MnCoV4O12 (C2)

The starting structure is Materials Project mp-756893.

Method
VASP relaxed the atoms and the lattice in PBE+U, with PBE PAW potentials (O, V_pv, Mn_pv, Co), a 520 eV cutoff, Gaussian smearing of 0.05 eV, U = 3.25 eV on V d, U = 3.9 eV on Mn d, U = 3.32 eV on Co d and 4×4×4 k-points along the computed cell's own vectors. r2SCAN was run once at that geometry, with no U, from the same starting spins. The spins are collinear and spin–orbit coupling is left out, so no moment has an orbital part. An atom's moment is the part within a sphere round it, so the atoms' moments needn't add up to the cell's. In a test, such moments on V to Ni lay typically 0.2 to 0.4 μB from measured ordered moments. In a test, a search of spin orders like the one below ended with antiparallel spins for three in four known antiferromagnets, and with parallel ones for seven in eight ferromagnets.

Computing times, on virtual CPUs of a shared server
Method | k-points | Work | Runs | Total CPU time
PBE+U (VASP) | 4×4×4 | 1 cell of 18 atoms, relaxed | 12 | 5.2 h
r2SCAN (VASP) | 4×4×4 | 1 cell of 18 atoms, fixed geometry | 1 | 74 min
A total includes any relaxation, mostly from another method's geometry, and further runs for band edges, spin states, other properties or references, whose cells and meshes can differ.

The PBE+U formation energy is against the pure elements, each relaxed by the same method but with no U on V, Mn or Co. It includes the fitted corrections of Wang et al. (2021) that the Materials Project uses: −0.687 eV for each O, −1.700 eV for each V, −1.668 eV for each Mn and −1.638 eV for each Co. In a test on known compounds, such values lay typically 0.05 eV per atom from measured enthalpies, and over 0.18 in one case of ten. It doesn't show whether the crystal is stable against other compounds.

Structure
The crystal is monoclinic (C2). Its 18-atom cell in POSCAR format:
MnCoV4O12
1.0
5.1279 -4.6042 -0.0138
5.1279 4.6042 -0.0138
-2.1128 0 5.5382
O V Mn Co
12 4 1 1
Direct
0.0426 0.1955 0.3968
0.0934 0.6168 0.5251
0.1919 0.0403 0.8756
0.3666 0.3476 0.2978
0.3832 0.9066 0.4749
0.3544 0.3712 0.8019
0.6524 0.6334 0.7022
0.6105 0.0881 0.0189
0.6288 0.6456 0.1981
0.8045 0.9574 0.6032
0.9119 0.3895 0.9811
0.9597 0.8081 0.1244
0.2089 0.3876 0.5059
0.384 0.2076 0.0003
0.6124 0.7911 0.4941
0.7924 0.616 0.9997
0.9134 0.0866 0
0.0892 0.9108 0.5

Spin moments in μB, in the same order of atoms:
PBE+U: −0.02 −0.02 −0.02 0.00 −0.02 0.00 0.00 −0.02 0.00 −0.02 −0.02 −0.02 0.00 0.09 0.00 0.09 4.56 −2.73
r2SCAN: −0.02 −0.03 −0.03 0.00 −0.03 0.00 0.00 −0.01 0.00 −0.02 −0.01 −0.03 0.03 0.12 0.03 0.12 4.43 −2.69

Results
Property | Method and value
Net spin moment of the 18-atom cell | PBE+U gives 2.00 μB, r2SCAN gives 2.00 μB
Formation energy | PBE+U gives −2.230 eV/atom
Volume | PBE+U gives 14.51 Å³ per atom

In PBE+U the state given has antiparallel spins that don't cancel, and a gap at the computed k-points. Its spins started with sizes of 5 μB on Mn and 4 μB on Co. The crystal was first relaxed from a start with parallel spins, and one other pattern of signs was then tried at that geometry. That lay 45 meV per atom of Co or Mn below the first state, so it was relaxed in its turn and is the one given. The first had parallel spins, with a net moment of 8.00 μB for this cell. An order that wasn't tried may lie lower. The same was done from low starting moments on Co, which ended 60 meV per atom higher, with up to 1.0 μB on Co. The relaxation kept the symmetry of the atoms and their starting spins. Any distortions of under 0.02 Å were then averaged out.